Relaxed structures: Ag2SnSSe2

In Ag2SnSSe2, every Sn atom was replaced by Si, Ti, Zr or Pb. Each began in the structure of Ag2SnSSe2, and the atoms and the lattice relaxed within its symmetry.

Ag2SnSSe2 (Cmc21), relaxed in r2SCAN (VASP):
{"group": "Cmc2_1", "cell": {"a": 12.657, "b": 7.346, "c": 6.856}, "sites": [["Ag", "8b", 0.1503, 0.1628, 0], ["S", "4a", 0, 0.35, 0.851], ["Se", "8b", 0.1674, 0.1782, 0.3822], ["Sn", "4a", 0, 0.3329, 0.4821]]}

Ag2TiSSe2 (Cmc21), relaxed in PBEsol (VASP):
{"group": "Cmc2_1", "cell": {"a": 11.631, "b": 6.819, "c": 6.788}, "sites": [["Ag", "8b", 0.1294, 0.2107, 0.0353], ["S", "4a", 0, 0.3568, 0.7891], ["Se", "8b", 0.1677, 0.1516, 0.3963], ["Ti", "4a", 0, 0.3414, 0.4452]]}

Ag2ZrSSe2 (Cmc21), relaxed in PBEsol (VASP):
{"group": "Cmc2_1", "cell": {"a": 11.804, "b": 7.01, "c": 6.943}, "sites": [["Ag", "8b", 0.1292, 0.1999, 0.0384], ["S", "4a", 0, 0.3402, 0.7982], ["Se", "8b", 0.1752, 0.1447, 0.3892], ["Zr", "4a", 0, 0.3398, 0.4439]]}

Ag2PbSSe2 (Cmc21), relaxed in PBEsol (VASP):
{"group": "Cmc2_1", "cell": {"a": 12.777, "b": 7.276, "c": 6.91}, "sites": [["Ag", "8b", 0.1591, 0.1734, 0.004], ["Pb", "4a", 0, 0.3256, 0.5102], ["S", "4a", 0, 0.3289, 0.1258], ["Se", "8b", 0.1734, 0.162, 0.6292]]}

Ag2PbSSe2 (Cmc21), held on the lattice of Ag2SnSSe2, relaxed in r2SCAN (VASP):
{"group": "Cmc2_1", "cell": {"a": 12.657, "b": 7.347, "c": 6.855}, "sites": [["Ag", "8b", 0.1532, 0.1706, 0.9982], ["Pb", "4a", 0, 0.3207, 0.4841], ["S", "4a", 0, 0.3423, 0.866], ["Se", "8b", 0.1744, 0.1631, 0.3755]]}

Ag2PbSSe2 (Cmc21), held on the lattice of Ag2SnSSe2, relaxed in PBEsol (VASP):
{"group": "Cmc2_1", "cell": {"a": 12.516, "b": 7.23, "c": 6.809}, "sites": [["Ag", "8b", 0.1535, 0.1728, 0.9997], ["Pb", "4a", 0, 0.3182, 0.4843], ["S", "4a", 0, 0.3381, 0.8692], ["Se", "8b", 0.1775, 0.1583, 0.3722]]}
